Relaxed structures: Hf3ZrO8

One point defect at a time was put into Hf3ZrO8: Zr-on-Hf antisite (site 2 of 2); Zr interstitial. The perfect cell has 48 atoms. Its lattice was held, and the atoms relaxed.

Hf3ZrO8 (P-4m2), relaxed in r2SCAN:
{"group": "P-4m2", "cell": {"a": 3.583, "c": 10.418}, "sites": [["Hf", "1a", 0, 0, 0], ["Hf", "2f", 0.5, 0.5, 0.2495], ["O", "2g", 0, 0.5, 0.0978], ["O", "2g", 0, 0.5, 0.3473], ["O", "2g", 0, 0.5, 0.5992], ["O", "2g", 0, 0.5, 0.8484], ["Zr", "1d", 0, 0, 0.5]]}

Hf3ZrO8 (P-4m2), relaxed in r2SCAN+rVV10:
{"group": "P-4m2", "cell": {"a": 3.575, "c": 10.366}, "sites": [["Hf", "1a", 0, 0, 0], ["Hf", "2f", 0.5, 0.5, 0.2494], ["O", "2g", 0, 0.5, 0.0991], ["O", "2g", 0, 0.5, 0.3485], ["O", "2g", 0, 0.5, 0.6006], ["O", "2g", 0, 0.5, 0.8497], ["Zr", "1d", 0, 0, 0.5]]}

A neutral Zr-on-Hf antisite (site 2 of 2) in Hf3ZrO8 (P-4m2), 48-atom cell, relaxed in r2SCAN:
{"group": "I-4m2", "cell": {"a": 7.166, "c": 20.836}, "sites": [["Hf", "2b", 0, 0, 0.5], ["Hf", "4f", 0, 0.5, 0.5003], ["Hf", "16j", 0.2498, 0.2499, 0.3752], ["O", "8i", 0, 0.2486, 0.4242], ["O", "8i", 0, 0.2497, 0.1737], ["O", "8i", 0, 0.2498, 0.6737], ["O", "8i", 0, 0.2501, 0.7996], ["O", "8i", 0, 0.2501, 0.2997], ["O", "8i", 0, 0.2502, 0.5489], ["O", "8i", 0, 0.2505, 0.9241], ["O", "8i", 0, 0.2514, 0.0493], ["Zr", "2a", 0, 0, 0], ["Zr", "2c", 0, 0.5, 0.25], ["Zr", "2d", 0, 0.5, 0.75], ["Zr", "4e", 0, 0, 0.25]]}

A neutral Zr-on-Hf antisite (site 2 of 2) in Hf3ZrO8 (P-4m2), 48-atom cell, relaxed in r2SCAN+rVV10:
{"group": "I-4m2", "cell": {"a": 7.15, "c": 20.732}, "sites": [["Hf", "2a", 0, 0, 0], ["Hf", "4f", 0, 0.5, 0.0002], ["Hf", "16j", 0.2498, 0.2499, 0.8752], ["O", "8i", 0, 0.2487, 0.9248], ["O", "8i", 0, 0.2497, 0.6744], ["O", "8i", 0, 0.2497, 0.1743], ["O", "8i", 0, 0.2501, 0.3003], ["O", "8i", 0, 0.2502, 0.8003], ["O", "8i", 0, 0.2503, 0.0496], ["O", "8i", 0, 0.2506, 0.4247], ["O", "8i", 0, 0.2514, 0.5499], ["Zr", "2b", 0, 0, 0.5], ["Zr", "2c", 0, 0.5, 0.25], ["Zr", "2d", 0, 0.5, 0.75], ["Zr", "4e", 0, 0, 0.25]]}

A neutral Zr interstitial in Hf3ZrO8 (P-4m2), 48-atom cell, relaxed in r2SCAN:
{"group": "I-4m2", "cell": {"a": 7.166, "c": 20.836}, "sites": [["Hf", "4e", 0, 0, 0.1295], ["Hf", "4e", 0, 0, 0.3717], ["Hf", "4f", 0, 0.5, 0.1148], ["Hf", "4f", 0, 0.5, 0.619], ["Hf", "8g", 0.2493, 0.2493, 0], ["O", "8i", 0, 0.2256, 0.1992], ["O", "8i", 0, 0.2361, 0.6953], ["O", "8i", 0, 0.2417, 0.0725], ["O", "8i", 0, 0.2444, 0.5735], ["O", "8i", 0, 0.2553, 0.4505], ["O", "8i", 0, 0.2585, 0.9496], ["O", "8i", 0, 0.2625, 0.3252], ["O", "8i", 0, 0.2629, 0.8246], ["Zr", "2c", 0, 0.5, 0.25], ["Zr", "8h", 0.2354, 0.2646, 0.75]]}

A neutral Zr interstitial in Hf3ZrO8 (P-4m2), 48-atom cell, relaxed in r2SCAN+rVV10:
{"group": "I-4m2", "cell": {"a": 7.15, "c": 20.732}, "sites": [["Hf", "4e", 0, 0, 0.1287], ["Hf", "4e", 0, 0, 0.3724], ["Hf", "4f", 0, 0.5, 0.1152], ["Hf", "4f", 0, 0.5, 0.6195], ["Hf", "8g", 0.2493, 0.2493, 0], ["O", "8i", 0, 0.227, 0.1983], ["O", "8i", 0, 0.237, 0.6945], ["O", "8i", 0, 0.2433, 0.0717], ["O", "8i", 0, 0.2462, 0.5727], ["O", "8i", 0, 0.2527, 0.4497], ["O", "8i", 0, 0.2554, 0.9487], ["O", "8i", 0, 0.2618, 0.3246], ["O", "8i", 0, 0.2623, 0.824], ["Zr", "2c", 0, 0.5, 0.25], ["Zr", "8h", 0.2354, 0.2646, 0.75]]}
